Relaxed structures: YTaO4

The amount of P in YTaO4 was varied, by putting it in place of one O atom (4-fold site) in cells of 24 and 12 atoms. In each cell the atoms and the lattice relaxed.

P substituting for O (4-fold site) in YTaO4 (P2/c), 6.25% P, spin-polarized, relaxed in PBEsol (VASP):
24
Lattice="4.3014 -0.0994 5.5325 -5.2071 5.5067 -0.1008 -5.0498 -5.3593 -0.0216" pbc="T T T"
O -5.255 2.43 0.015
O -5.11 -3.236 0.39
O -7.893 0.61 0.461
O -2.725 0.386 0.58
Ta -6.642 1.775 1.228
Y -4.265 -1.256 1.309
Y -4.107 4.242 1.352
Ta -1.629 1.583 1.523
O -5.622 0.452 2.111
O -0.501 0.157 2.363
O -2.764 -2.748 2.456
O -2.998 2.454 2.627
O -0.343 -2.49 2.766
O -0.547 2.844 2.968
O -3.164 -0.189 3.115
O 2.111 -0.463 3.346
Ta -1.652 -1.228 3.487
Y -4.623 1.305 4.096
Ta -1.989 3.715 4.067
Y 0.731 1.178 4.17
O -5.864 -0.452 4.901
O -0.597 -0.475 4.87
O 1.852 -2.486 5.357
P -2.819 -2.173 5.384

P substituting for O (4-fold site) in YTaO4 (P2/c), 12.5% P, spin-polarized, relaxed in PBEsol (VASP):
12
Lattice="-5.1075 0.2634 0.2123 1.1087 -0.0537 -5.7606 0.2793 -5.8899 -0.02" pbc="T T T"
O 0.777 -2.921 -5.584
O -1.215 -5.353 -4.871
Y -3.327 -0.798 -4.26
Ta -0.251 -3.95 -4.041
O -3.857 -4.749 -3.335
O 0.368 -2.149 -3.107
O -1.26 -3.813 -2.4
O -2.108 -0.791 -2.386
Ta -0.831 -1.913 -1.572
Y -2.831 -4.996 -1.285
O 0.124 -0.425 -0.817
P -2.797 -2.486 0.036
